Computed properties of Sc2In4O9 (Cm)

Sc2In4O9 was modelled from Gd2O3 (Ia-3) by replacing Gd by In, then relaxing it anew from a structure of space group C2/m, then replacing 33.3% of the In by Sc in an ordered pattern.

How was it computed?
Structure relaxed by PBEsol in a DFT program. Also run on that structure: r2SCAN. Relaxed separately: the machine-learned potential SevenNet-0.

Computing times, on virtual CPUs of a shared Intel Xeon (Granite Rapids) server
Method | k-points | One run
PBEsol | 7×7×3 | 2.7 min on 1 CPU
r2SCAN | 7×7×3 | 2.5 min on 1 CPU
SevenNet-0 | n/a | under 1 s on 1 CPU
One run is the wall time to compute the 15-atom cell from scratch, at fixed geometry with those k-points, plus any analysis of its bands, orbitals and charges, which differs between methods.

What does the calculation predict?
Property | PBEsol | SevenNet-0 | r2SCAN
Band gap (eV) | 1.79 | n/a | 2.43
Formation energy (eV/atom) | −2.216 | −2.173 | n/a
Volume per atom (Å³) | 11.82 | 12.36 | n/a
Bulk modulus (GPa) | n/a | 157 | n/a
Harmonic-mean electron mass (m_e) | 0.260 | n/a | 0.289

In PBEsol the gap is indirect; the valence edge is mainly O p; the conduction edge is mainly In s and O s.

What is known of its stability?
At 0 K, SevenNet-0 finds it unstable, with imaginary vibration in a supercell of 60 atoms (down to 32i cm⁻¹). Its PBEsol energy of mixing from In2O3 and Sc2O3 in the C2/m structure is +17 meV/atom.

Where are the atoms?
Monoclinic, Cm (No. 8), with a = 13.564 Å, b = 3.259 Å, c = 8.184 Å, β = 101.4°
O 2a (0.1281, 0, 0.278), 2a (0.1740, 0, 0.975), 2a (0.5284, 0, 0.657), 2a (0.7951, 0, 0.374), 2a (0.4664, 0, 0.347), 2a (0.8729, 0, 0.716), 2a (0.5022, 0, 0.005), 2a (0.8246, 0, 0.036), 2a (0.2135, 0, 0.613)
In 2a (0.0310, 0, 0.822), 2a (0.3076, 0, 0.859), 2a (0.6315, 0, 0.487), 2a (0.9688, 0, 0.182)
Sc 2a (0.6937, 0, 0.143), 2a (0.3623, 0, 0.508)